Relaxed structures: LaNbVSi2C

Hydrostatic pressure was applied to LaNbVSi2C. The atoms and the lattice relaxed at each pressure.

LaNbVSi2C (P4/mmm), relaxed in PBEsol (VASP):
{"group": "P4/mmm", "cell": {"a": 4.168, "c": 22.429}, "sites": [["C", "2g", 0, 0, 0.1219], ["C", "2g", 0, 0, 0.3786], ["La", "1a", 0, 0, 0], ["La", "1b", 0, 0, 0.5], ["La", "2g", 0, 0, 0.2586], ["Nb", "4i", 0, 0.5, 0.1295], ["Si", "2h", 0.5, 0.5, 0.0532], ["Si", "2h", 0.5, 0.5, 0.2049], ["Si", "2h", 0.5, 0.5, 0.3139], ["Si", "2h", 0.5, 0.5, 0.4445], ["V", "4i", 0, 0.5, 0.3789]]}

LaNbVSi2C (P4/mmm), at 5 GPa, relaxed in PBEsol (VASP):
{"group": "P4/mmm", "cell": {"a": 4.132, "c": 22.153}, "sites": [["C", "2g", 0, 0, 0.1212], ["C", "2g", 0, 0, 0.3786], ["La", "1a", 0, 0, 0], ["La", "1b", 0, 0, 0.5], ["La", "2g", 0, 0, 0.2585], ["Nb", "4i", 0, 0.5, 0.1298], ["Si", "2h", 0.5, 0.5, 0.0531], ["Si", "2h", 0.5, 0.5, 0.2054], ["Si", "2h", 0.5, 0.5, 0.314], ["Si", "2h", 0.5, 0.5, 0.4447], ["V", "4i", 0, 0.5, 0.379]]}

LaNbVSi2C (P4/mmm), at 10 GPa, relaxed in PBEsol (VASP):
{"group": "P4/mmm", "cell": {"a": 4.098, "c": 21.912}, "sites": [["C", "2g", 0, 0, 0.1208], ["C", "2g", 0, 0, 0.3786], ["La", "1a", 0, 0, 0], ["La", "1b", 0, 0, 0.5], ["La", "2g", 0, 0, 0.2583], ["Nb", "4i", 0, 0.5, 0.13], ["Si", "2h", 0.5, 0.5, 0.0531], ["Si", "2h", 0.5, 0.5, 0.2058], ["Si", "2h", 0.5, 0.5, 0.3141], ["Si", "2h", 0.5, 0.5, 0.4449], ["V", "4i", 0, 0.5, 0.379]]}

LaNbVSi2C (P4/mmm), at 15 GPa, relaxed in PBEsol (VASP):
{"group": "P4/mmm", "cell": {"a": 4.067, "c": 21.705}, "sites": [["C", "2g", 0, 0, 0.12], ["C", "2g", 0, 0, 0.3786], ["La", "1a", 0, 0, 0], ["La", "1b", 0, 0, 0.5], ["La", "2g", 0, 0, 0.2583], ["Nb", "4i", 0, 0.5, 0.1303], ["Si", "2h", 0.5, 0.5, 0.0531], ["Si", "2h", 0.5, 0.5, 0.2062], ["Si", "2h", 0.5, 0.5, 0.3142], ["Si", "2h", 0.5, 0.5, 0.4451], ["V", "4i", 0, 0.5, 0.3791]]}
